Relaxed structures: AuNiSb2

In AuNiSb2, every Au atom was replaced by Cu, Zn or Ag. Each began in the structure of AuNiSb2, and the atoms and the lattice relaxed within its symmetry.

AuNiSb2 (P-3m1), relaxed in r2SCAN (our DFT code):
{"group": "P-3m1", "cell": {"a": 4.169, "c": 5.411}, "sites": [["Au", "1b", 0, 0, 0.5], ["Ni", "1a", 0, 0, 0], ["Sb", "2d", "1/3", "2/3", 0.2036]]}

AuNiSb2 (P-3m1), relaxed in PBEsol (our DFT code):
{"group": "P-3m1", "cell": {"a": 4.149, "c": 5.344}, "sites": [["Au", "1b", 0, 0, 0.5], ["Ni", "1a", 0, 0, 0], ["Sb", "2d", "1/3", "2/3", 0.2066]]}

AuNiSb2 (P-3m1), relaxed in AM05 (VASP):
{"group": "P-3m1", "cell": {"a": 4.142, "c": 5.337}, "sites": [["Au", "1b", 0, 0, 0.5], ["Ni", "1a", 0, 0, 0], ["Sb", "2d", "1/3", "2/3", 0.2065]]}

AuNiSb2 (P-3m1), relaxed in vdW-DF3-opt2 (Quantum ESPRESSO):
{"group": "P-3m1", "cell": {"a": 4.183, "c": 5.415}, "sites": [["Au", "1b", 0, 0, 0.5], ["Ni", "1a", 0, 0, 0], ["Sb", "2d", "1/3", "2/3", 0.2058]]}

AuNiSb2 (P-3m1), relaxed in r2SCAN+rVV10 (our DFT code):
{"group": "P-3m1", "cell": {"a": 4.151, "c": 5.38}, "sites": [["Au", "1b", 0, 0, 0.5], ["Ni", "1a", 0, 0, 0], ["Sb", "2d", "1/3", "2/3", 0.2047]]}

AuNiSb2 (P-3m1), relaxed in vdW-DF-C09 (SIESTA):
{"group": "P-3m1", "cell": {"a": 4.191, "c": 5.387}, "sites": [["Au", "1b", 0, 0, 0.5], ["Ni", "1a", 0, 0, 0], ["Sb", "2d", "1/3", "2/3", 0.2058]]}

CuNiSb2 (P-3m1), relaxed in AM05 (VASP):
{"group": "P-3m1", "cell": {"a": 4.039, "c": 5.043}, "sites": [["Cu", "1b", 0, 0, 0.5], ["Ni", "1a", 0, 0, 0], ["Sb", "2d", "1/3", "2/3", 0.228]]}

CuNiSb2 (P-3m1), relaxed in vdW-DF3-opt2 (Quantum ESPRESSO):
{"group": "P-3m1", "cell": {"a": 4.077, "c": 5.097}, "sites": [["Cu", "1b", 0, 0, 0.5], ["Ni", "1a", 0, 0, 0], ["Sb", "2d", "1/3", "2/3", 0.2284]]}

CuNiSb2 (P-3m1), relaxed in vdW-DF-C09 (SIESTA):
{"group": "P-3m1", "cell": {"a": 4.083, "c": 5.08}, "sites": [["Cu", "1b", 0, 0, 0.5], ["Ni", "1a", 0, 0, 0], ["Sb", "2d", "1/3", "2/3", 0.2287]]}

ZnNiSb2 (P-3m1), relaxed in r2SCAN (our DFT code):
{"group": "P-3m1", "cell": {"a": 4.222, "c": 5.099}, "sites": [["Ni", "1a", 0, 0, 0], ["Sb", "2d", "1/3", "2/3", 0.2092], ["Zn", "1b", 0, 0, 0.5]]}

ZnNiSb2 (P-3m1), relaxed in PBEsol (our DFT code):
{"group": "P-3m1", "cell": {"a": 4.204, "c": 5.026}, "sites": [["Ni", "1a", 0, 0, 0], ["Sb", "2d", "1/3", "2/3", 0.2117], ["Zn", "1b", 0, 0, 0.5]]}

ZnNiSb2 (P-3m1), relaxed in AM05 (VASP):
{"group": "P-3m1", "cell": {"a": 4.201, "c": 5.027}, "sites": [["Ni", "1a", 0, 0, 0], ["Sb", "2d", "1/3", "2/3", 0.2113], ["Zn", "1b", 0, 0, 0.5]]}

ZnNiSb2 (P-3m1), relaxed in vdW-DF3-opt2 (Quantum ESPRESSO):
{"group": "P-3m1", "cell": {"a": 4.242, "c": 5.07}, "sites": [["Ni", "1a", 0, 0, 0], ["Sb", "2d", "1/3", "2/3", 0.2117], ["Zn", "1b", 0, 0, 0.5]]}

ZnNiSb2 (P-3m1), relaxed in vdW-DF-C09 (SIESTA):
{"group": "P-3m1", "cell": {"a": 4.246, "c": 5.048}, "sites": [["Ni", "1a", 0, 0, 0], ["Sb", "2d", "1/3", "2/3", 0.2138], ["Zn", "1b", 0, 0, 0.5]]}

AgNiSb2 (P-3m1), relaxed in r2SCAN (our DFT code):
{"group": "P-3m1", "cell": {"a": 4.132, "c": 5.566}, "sites": [["Ag", "1b", 0, 0, 0.5], ["Ni", "1a", 0, 0, 0], ["Sb", "2d", "1/3", "2/3", 0.1949]]}

AgNiSb2 (P-3m1), relaxed in PBEsol (our DFT code):
{"group": "P-3m1", "cell": {"a": 4.113, "c": 5.45}, "sites": [["Ag", "1b", 0, 0, 0.5], ["Ni", "1a", 0, 0, 0], ["Sb", "2d", "1/3", "2/3", 0.2004]]}

AgNiSb2 (P-3m1), relaxed in AM05 (VASP):
{"group": "P-3m1", "cell": {"a": 4.109, "c": 5.448}, "sites": [["Ag", "1b", 0, 0, 0.5], ["Ni", "1a", 0, 0, 0], ["Sb", "2d", "1/3", "2/3", 0.1998]]}

AgNiSb2 (P-3m1), relaxed in vdW-DF3-opt2 (Quantum ESPRESSO):
{"group": "P-3m1", "cell": {"a": 4.146, "c": 5.535}, "sites": [["Ag", "1b", 0, 0, 0.5], ["Ni", "1a", 0, 0, 0], ["Sb", "2d", "1/3", "2/3", 0.1997]]}

AgNiSb2 (P-3m1), relaxed in r2SCAN+rVV10 (our DFT code):
{"group": "P-3m1", "cell": {"a": 4.115, "c": 5.521}, "sites": [["Ag", "1b", 0, 0, 0.5], ["Ni", "1a", 0, 0, 0], ["Sb", "2d", "1/3", "2/3", 0.1967]]}

AgNiSb2 (P-3m1), relaxed in vdW-DF-C09 (SIESTA):
{"group": "P-3m1", "cell": {"a": 4.147, "c": 5.5}, "sites": [["Ag", "1b", 0, 0, 0.5], ["Ni", "1a", 0, 0, 0], ["Sb", "2d", "1/3", "2/3", 0.2015]]}

ZnNiSb2 (P-3m1), held on the lattice of AuNiSb2, relaxed in r2SCAN (our DFT code):
{"group": "P-3m1", "cell": {"a": 4.169, "c": 5.411}, "sites": [["Ni", "1a", 0, 0, 0], ["Sb", "2d", "1/3", "2/3", 0.205], ["Zn", "1b", 0, 0, 0.5]]}

ZnNiSb2 (P-3m1), held on the lattice of AuNiSb2, relaxed in PBEsol (our DFT code):
{"group": "P-3m1", "cell": {"a": 4.149, "c": 5.344}, "sites": [["Ni", "1a", 0, 0, 0], ["Sb", "2d", "1/3", "2/3", 0.2074], ["Zn", "1b", 0, 0, 0.5]]}

ZnNiSb2 (P-3m1), held on the lattice of AuNiSb2, relaxed in AM05 (VASP):
{"group": "P-3m1", "cell": {"a": 4.142, "c": 5.337}, "sites": [["Ni", "1a", 0, 0, 0], ["Sb", "2d", "1/3", "2/3", 0.207], ["Zn", "1b", 0, 0, 0.5]]}

ZnNiSb2 (P-3m1), held on the lattice of AuNiSb2, relaxed in vdW-DF3-opt2 (Quantum ESPRESSO):
{"group": "P-3m1", "cell": {"a": 4.183, "c": 5.415}, "sites": [["Ni", "1a", 0, 0, 0], ["Sb", "2d", "1/3", "2/3", 0.2071], ["Zn", "1b", 0, 0, 0.5]]}

ZnNiSb2 (P-3m1), held on the lattice of AuNiSb2, relaxed in vdW-DF-C09 (SIESTA):
{"group": "P-3m1", "cell": {"a": 4.192, "c": 5.386}, "sites": [["Ni", "1a", 0, 0, 0], ["Sb", "2d", "1/3", "2/3", 0.2094], ["Zn", "1b", 0, 0, 0.5]]}
